Relaxed structures: Sc4AlN5

The amount of O in Sc4AlN5 was varied, by putting it in place of one N atom (site 2 of 3) in cells of 20 and 10 atoms. In each cell the atoms and the lattice relaxed.

O substituting for N (site 2 of 3) in Sc4AlN5 (Immm), 10% O, relaxed in r2SCAN:
20
Lattice="3.1074 4.4425 0 3.1084 -4.4432 0 -1.5537 -2.2213 -7.8016" pbc="T T T"
N 1.554 -4.443 -7.788
N 1.554 0 -7.788
N 0 -2.221 -6.391
O 3.108 -2.222 -6.35
Sc 0 -0.035 -6.272
Sc 3.108 0.034 -6.272
N 1.554 -4.443 -4.685
Sc 1.538 -2.223 -4.669
N 1.554 0 -4.685
Sc 1.57 2.223 -4.669
N 3.108 -2.222 -3.133
Sc 0.004 0.005 -3.102
Sc 3.104 -0.005 -3.102
N 3.108 2.221 -3.13
Sc 1.554 -2.236 -1.521
Sc 4.662 -2.207 -1.521
N 1.554 0 -1.431
N 4.662 -0.001 -1.367
Al 0.06 0 -0.07
Al 3.048 -0.001 -0.07

O substituting for N (site 2 of 3) in Sc4AlN5 (Immm), 10% O, relaxed in PBEsol:
20
Lattice="3.0919 4.4176 0 3.0929 -4.4183 0 -1.5459 -2.2088 -7.7538" pbc="T T T"
N 1.547 -4.418 -7.74
N 1.546 0 -7.74
N 0 -2.209 -6.339
O 3.093 -2.209 -6.315
Sc 0 -0.034 -6.229
Sc 3.092 0.034 -6.229
N 1.547 -4.418 -4.657
N 1.546 0 -4.657
Sc 1.53 -2.21 -4.641
Sc 1.562 2.21 -4.641
Sc 3.096 -4.414 -3.08
N 3.093 -2.209 -3.114
Sc 3.09 -0.005 -3.08
N 3.092 2.209 -3.11
Sc 1.546 -2.22 -1.515
Sc 4.639 -2.198 -1.515
N 1.546 0 -1.433
N 4.639 -0.001 -1.373
Al 0.053 0 -0.065
Al 3.04 -0.001 -0.065

O substituting for N (site 2 of 3) in Sc4AlN5 (Immm), 20% O, relaxed in r2SCAN:
10
Lattice="-3.1111 0 0 0 4.4058 0 1.5556 -2.2029 -7.8513" pbc="T T T"
N -1.556 0 -7.816
O 0 2.203 -6.422
Sc 0 0 -6.3
N -1.556 0 -4.728
Sc -1.556 2.203 -4.649
Sc 0 0 -3.145
N 0 2.203 -3.142
Sc -1.556 2.203 -1.54
N -1.556 0 -1.375
Al 0 0 -0.14

O substituting for N (site 2 of 3) in Sc4AlN5 (Immm), 20% O, relaxed in PBEsol:
10
Lattice="-3.096 0 0 0 4.3812 0 1.548 -2.1906 -7.8009" pbc="T T T"
N -1.548 0 -7.766
O 0 2.191 -6.375
Sc 0 0 -6.256
N -1.548 0 -4.696
Sc -1.548 2.191 -4.621
Sc 0 0 -3.12
N 0 2.191 -3.123
Sc -1.548 2.191 -1.534
N -1.548 0 -1.381
Al 0 0 -0.134
